Computed properties of Mg2PdAl (F-43m)

Mg2PdAl was built from Li2PdAl (F-43m) by replacing Li by Mg.

Method
We optimised the atoms and lattice with plane-wave PBEsol in VASP, keeping the symmetry. For comparison we relaxed it with the machine-learned potential PET-MAD-S 1.6.

Computing times, on virtual CPUs of a shared server
Method | k-points | One run
PBEsol (VASP) | 11×11×11 | 23 s on 1 CPU
r2SCAN (VASP) | 11×11×11 | 96 s on 1 CPU
PET-MAD-S 1.6 | n/a | under 1 s on 1 CPU
One run is the wall time to compute the 4-atom cell from scratch, at fixed geometry with those k-points, plus any analysis of its bands, orbitals and charges, which differs between methods.

The plasma energy is the unscreened one, from the bands' slopes on the Fermi surface, which was sampled on a fine grid of its own, and not on the k-mesh. It is not the plasmon's energy, which is shifted by transitions between bands. Among metals that have been measured, Drude fits to optical data mostly come within 10% of such values for simple and noble metals. They are up to about 40% lower for transition metals and their compounds, and lower still for strongly correlated ones. The product ρλ of resistivity and mean free path follows from the Fermi surface alone, which was sampled on a fine grid of its own, and not on the k-mesh. It assumes one mean free path λ for all electrons, and gives neither ρ nor λ by itself. The smaller it is, the less resistivity a thin film's or wire's surfaces add. As a guide to real films it is rough: among metals that have been measured, fits to resistivity against thickness match it for some, and are larger for most, at times tenfold.

Structure
data_Mg2PdAl
_symmetry_space_group_name_H-M 'F-43m'
_symmetry_Int_Tables_number 216
_cell_length_a 6.4
_cell_length_b 6.4
_cell_length_c 6.4
_cell_angle_alpha 90
_cell_angle_beta 90
_cell_angle_gamma 90
loop_
_atom_site_label
_atom_site_fract_x
_atom_site_fract_y
_atom_site_fract_z
Mg1 0.25 0.25 0.25
Mg2 0 0 0.5
Al1 0 0 0
Pd1 0.25 0.25 0.75

Properties
Property | PBEsol | PET-MAD-S 1.6
Formation energy (eV/atom) | −0.398 | −0.409
Volume per atom (Å³) | 16.39 | 16.47
Drude plasma energy (mean over directions), in eV | 6.66 | n/a
Resistivity times mean free path, ρλ (mean over directions), in 10⁻¹⁶ Ω m² | 11.8 | n/a

It has no band gap in PBEsol, and the states at the Fermi level are mainly Pd d and Pd p. Local-orbital vdW-DF in the program SIESTA disagrees on the volume per atom, giving 17.67 Å³.

Stability
At 0 K, PBEsol finds no imaginary vibration at the zone centre.